Relaxed structures: Ga3Al2P2As3

In Ga3Al2P2As3, every P atom was replaced by N or Sb. Each began in the structure of Ga3Al2P2As3, and the atoms and the lattice relaxed within its symmetry.

Ga3Al2P2As3 (R3m), relaxed in LDA (CP2K):
{"group": "R3m", "cell": {"a": 3.92, "c": 48.001}, "sites": [["Al", "3a", 0, 0, 0.4022], ["Al", "3a", 0, 0, 0.8001], ["As", "3a", 0, 0, 0.3514], ["As", "3a", 0, 0, 0.5487], ["As", "3a", 0, 0, 0.95], ["Ga", "3a", 0, 0, 0.0006], ["Ga", "3a", 0, 0, 0.1978], ["Ga", "3a", 0, 0, 0.5993], ["P", "3a", 0, 0, 0.1488], ["P", "3a", 0, 0, 0.751]]}

Ga3Al2N2As3 (R3m), relaxed in PBE (VASP):
{"group": "R3m", "cell": {"a": 3.688, "c": 45.934}, "sites": [["Al", "3a", 0, 0, 0.4137], ["Al", "3a", 0, 0, 0.7986], ["As", "3a", 0, 0, 0.3599], ["As", "3a", 0, 0, 0.5419], ["As", "3a", 0, 0, 0.9509], ["Ga", "3a", 0, 0, 0.0043], ["Ga", "3a", 0, 0, 0.1856], ["Ga", "3a", 0, 0, 0.5951], ["N", "3a", 0, 0, 0.1425], ["N", "3a", 0, 0, 0.7575]]}

Ga3Al2N2As3 (R3m), relaxed in LDA (CP2K):
{"group": "R3m", "cell": {"a": 3.619, "c": 45.124}, "sites": [["Al", "3a", 0, 0, 0.2013], ["Al", "3a", 0, 0, 0.5864], ["As", "3a", 0, 0, 0.0491], ["As", "3a", 0, 0, 0.4579], ["As", "3a", 0, 0, 0.6403], ["Ga", "3a", 0, 0, 0.4049], ["Ga", "3a", 0, 0, 0.8142], ["Ga", "3a", 0, 0, 0.9959], ["N", "3a", 0, 0, 0.2426], ["N", "3a", 0, 0, 0.8574]]}

Ga3Al2Sb2As3 (R3m), relaxed in PBE (VASP):
{"group": "R3m", "cell": {"a": 4.211, "c": 51.566}, "sites": [["Al", "3a", 0, 0, 0.3949], ["Al", "3a", 0, 0, 0.7999], ["As", "3a", 0, 0, 0.3468], ["As", "3a", 0, 0, 0.5532], ["As", "3a", 0, 0, 0.95], ["Ga", "3a", 0, 0, 0.2048], ["Ga", "3a", 0, 0, 0.6016], ["Ga", "3a", 0, 0, 0.9983], ["Sb", "3a", 0, 0, 0.1526], ["Sb", "3a", 0, 0, 0.7479]]}

Ga3Al2Sb2As3 (R3m), relaxed in LDA (CP2K):
{"group": "R3m", "cell": {"a": 4.115, "c": 50.427}, "sites": [["Al", "3a", 0, 0, 0.3949], ["Al", "3a", 0, 0, 0.8], ["As", "3a", 0, 0, 0.3466], ["As", "3a", 0, 0, 0.5532], ["As", "3a", 0, 0, 0.9499], ["Ga", "3a", 0, 0, 0.2049], ["Ga", "3a", 0, 0, 0.6016], ["Ga", "3a", 0, 0, 0.9982], ["Sb", "3a", 0, 0, 0.1529], ["Sb", "3a", 0, 0, 0.7479]]}
